V6WRu (P4/mmm)

V6WRu was derived from V6MoRu (P4/mmm) by replacing Mo by W.

VASP relaxed the cell in r2SCAN, with PBE PAW potentials (V_sv, Ru_pv, W_sv), a 500 eV cutoff, Gaussian smearing of 0.1 eV. That geometry also served for the hybrid HSE06 (VASP). A copy was also relaxed with PBEsol (VASP) and the machine-learned potential SevenNet-0.

Computing times, on virtual CPUs of a shared AMD EPYC server
Method | k-points | One run
r2SCAN (VASP) | 9×9×7 | not given
r2SCAN (GPAW) | 9×9×7 | 6.3 min on 8 CPUs
PBEsol (VASP) | 9×9×7 | not given
MS-PBEl (VASP) | 9×9×7 | not given
HSE06 (VASP) | 8×8×6 | not given
SevenNet-0 | n/a | under 1 s on 1 CPU
One run is the wall time to compute the 8-atom cell from scratch, at fixed geometry with those k-points, plus any analysis of its bands, orbitals and charges, which differs between methods. HSE06 (VASP) takes its exact exchange from every second k-point along each axis.

HSE06 tends to make a metal's bands too wide and its moments too large, so a GGA is often nearer to measurement. The density of states is a broadened average over interpolated bands, and can be 20% or more from the value at the Fermi level itself.

{"space_group": "P4/mmm (No. 123)", "abc_angstrom": [4.237, 4.237, 6.035], "angles": [90, 90, 90], "sites": [["V", "1a", 0, 0, 0], ["V", "1d", 0.5, 0.5, 0.5], ["V", "4i", 0, 0.5, 0.2463], ["W", "1b", 0, 0, 0.5], ["Ru", "1c", 0.5, 0.5, 0]]}

At 0 K, SevenNet-0 finds no imaginary vibration in a supercell of 64 atoms.

Method | Formation energy (eV/atom) | Volume per atom (Å³) | Bulk modulus (GPa) | Density of states at E_F (states/eV per atom)
r2SCAN | −0.205 | 13.55 | n/a | 0.98
HSE06 | n/a | n/a | n/a | 0.68
PBEsol | −0.184 | 13.25 | n/a | 0.95
SevenNet-0 | −0.228 | 13.78 | 229 | n/a

It has no band gap in r2SCAN, and the states at the Fermi level are mainly V d. It has none in HSE06 either.